Relaxed structures: TiSnS3Se

Biaxial strain was applied to a sheet of TiSnS3Se in its plane. Positive strain is tensile. Only the atoms relaxed in the strained cells.

A sheet of TiSnS3Se, relaxed in LDA (GPAW):
6
Lattice="6.292 0 0 0 3.4518 0 0 0 16.0491" pbc="T T F"
S 4.238 0 6.527
S 1.044 1.726 6.574
Ti 6.244 0 7.796
Sn 3.208 1.726 8.074
S 5.4 1.726 9.322
Se 1.888 0 9.571

A sheet of TiSnS3Se, relaxed in PBE (CP2K):
6
Lattice="6.4364 0 0 0 3.5733 0 0 0 16.0491" pbc="T T F"
S 4.334 0 6.512
S 1.028 1.787 6.553
Ti 6.387 0 7.784
Sn 3.286 1.787 8.091
S 5.536 1.787 9.332
Se 1.957 0 9.593

A sheet of TiSnS3Se, +1% biaxial strain in its plane, relaxed in LDA (GPAW):
6
Lattice="6.3548 0 0 0 3.4863 0 0 0 16.0491" pbc="T T F"
S 4.275 0 6.546
S 1.05 1.743 6.589
Ti 6.306 0 7.785
Sn 3.246 1.743 8.084
S 5.458 1.743 9.308
Se 1.905 0 9.553

A sheet of TiSnS3Se, +1% biaxial strain in its plane, relaxed in PBE (CP2K):
6
Lattice="6.4993 0 0 0 3.6096 0 0 0 16.0491" pbc="T T F"
S 4.361 0 6.533
S 1.019 1.805 6.563
Ti 6.451 0 7.765
Sn 3.337 1.805 8.115
S 5.599 1.805 9.32
Se 1.982 0 9.568

A sheet of TiSnS3Se, +2% biaxial strain in its plane, relaxed in LDA (GPAW):
6
Lattice="6.4177 0 0 0 3.5209 0 0 0 16.0491" pbc="T T F"
S 4.313 0 6.564
S 1.052 1.76 6.604
Ti 6.369 0 7.777
Sn 3.286 1.76 8.092
S 5.516 1.76 9.293
Se 1.926 0 9.534

A sheet of TiSnS3Se, +2% biaxial strain in its plane, relaxed in PBE (CP2K):
6
Lattice="6.5637 0 0 0 3.6453 0 0 0 16.0491" pbc="T T F"
S 0.958 1.823 6.55
S 4.371 0 6.564
Ti 6.522 0 7.726
Sn 3.434 1.823 8.175
S 5.681 1.823 9.328
Se 2.006 0 9.522

A sheet of TiSnS3Se, +3% biaxial strain in its plane, relaxed in LDA (GPAW):
6
Lattice="6.4807 0 0 0 3.5554 0 0 0 16.0491" pbc="T T F"
S 4.347 0 6.583
S 1.045 1.778 6.618
Ti 6.431 0 7.77
Sn 3.33 1.778 8.104
S 5.573 1.778 9.28
Se 1.957 0 9.509

A sheet of TiSnS3Se, +3% biaxial strain in its plane, relaxed in PBE (CP2K):
6
Lattice="6.628 0 0 0 3.681 0 0 0 16.0491" pbc="T T F"
S 0.835 1.841 6.504
S 4.391 0 6.601
Ti 6.591 0 7.693
Sn 3.562 1.841 8.248
S 5.781 1.841 9.358
Se 2.039 0 9.46
